Relaxed structures: InAl3P4

In InAl3P4, every P atom was replaced by As or Sb. Each began in the structure of InAl3P4, and the atoms and the lattice relaxed within its symmetry.

InAl3P4 (I-42m), relaxed in r2SCAN (VASP):
{"group": "I-42m", "cell": {"a": 5.576, "c": 11.13}, "sites": [["Al", "2a", 0, 0, 0], ["Al", "4d", 0, 0.5, 0.25], ["In", "2b", 0, 0, 0.5], ["P", "8i", 0.2362, 0.2362, 0.8693]]}

InAl3As4 (I-42m), relaxed in r2SCAN (VASP):
{"group": "I-42m", "cell": {"a": 5.78, "c": 11.541}, "sites": [["Al", "2a", 0, 0, 0], ["Al", "4d", 0, 0.5, 0.25], ["As", "8i", 0.2368, 0.2368, 0.8696], ["In", "2b", 0, 0, 0.5]]}

InAl3Sb4 (I-42m), relaxed in r2SCAN (VASP):
{"group": "I-42m", "cell": {"a": 6.273, "c": 12.534}, "sites": [["Al", "2a", 0, 0, 0], ["Al", "4d", 0, 0.5, 0.25], ["In", "2b", 0, 0, 0.5], ["Sb", "8i", 0.2396, 0.2396, 0.8708]]}

InAl3Sb4 (I-42m), relaxed in PBEsol (VASP):
{"group": "I-42m", "cell": {"a": 6.253, "c": 12.495}, "sites": [["Al", "2a", 0, 0, 0], ["Al", "4d", 0, 0.5, 0.25], ["In", "2b", 0, 0, 0.5], ["Sb", "8i", 0.24, 0.24, 0.871]]}

InAl3As4 (I-42m), held on the lattice of InAl3P4, relaxed in r2SCAN (VASP):
{"group": "I-42m", "cell": {"a": 5.576, "c": 11.13}, "sites": [["Al", "2a", 0, 0, 0], ["Al", "4d", 0, 0.5, 0.25], ["As", "8i", 0.2362, 0.2362, 0.8692], ["In", "2b", 0, 0, 0.5]]}

InAl3As4 (I-42m), held on the lattice of InAl3P4, relaxed in PBEsol (VASP):
{"group": "I-42m", "cell": {"a": 5.569, "c": 11.118}, "sites": [["Al", "2a", 0, 0, 0], ["Al", "4d", 0, 0.5, 0.25], ["As", "8i", 0.2367, 0.2367, 0.8694], ["In", "2b", 0, 0, 0.5]]}
